Tetragonal Zr2Ge2PBr from first principles

Zr2Ge2PBr was modelled from Zr2Ge2PCl (P4mm; itself made from ZrGeS by substitution) by replacing Cl by Br.

Method
We optimised the atoms and lattice with plane-wave PBE in GPAW, keeping the symmetry. For comparison we relaxed it with the machine-learned potential PET-MAD-S 1.6.

Computing times, on virtual CPUs of a shared server
Method | k-points | One run
PBE (GPAW) | 9×9×4 | 2.9 min on 2 CPUs
PET-MAD-S 1.6 | n/a | under 1 s on 1 CPU
One run is the wall time to compute the 6-atom cell from scratch, at fixed geometry with those k-points, plus any analysis of its bands, orbitals and charges, which differs between methods.

The formation energy's elemental references include the Br2 molecule and orthorhombic P.

Properties
Method | Formation energy (eV/atom) | Volume per atom (Å³) | Bulk modulus (GPa)
PBE | −0.782 | 19.12 | n/a
PET-MAD-S 1.6 | −0.888 | 18.99 | 102

It has no band gap in PBE.

Stability
At 0 K, PET-MAD-S 1.6 finds no imaginary vibration in a supercell of 24 atoms.

Structure
{"space_group": "P4mm (No. 99)", "abc_angstrom": [3.721, 3.721, 8.286], "angles": [90, 90, 90], "sites": [["P", "1a", 0, 0, 0.6242], ["Br", "1b", 0.5, 0.5, 0.3828], ["Ge", "2c", 0, 0.5, 0.9998], ["Zr", "1a", 0, 0, 0.2609], ["Zr", "1b", 0.5, 0.5, 0.7325]]}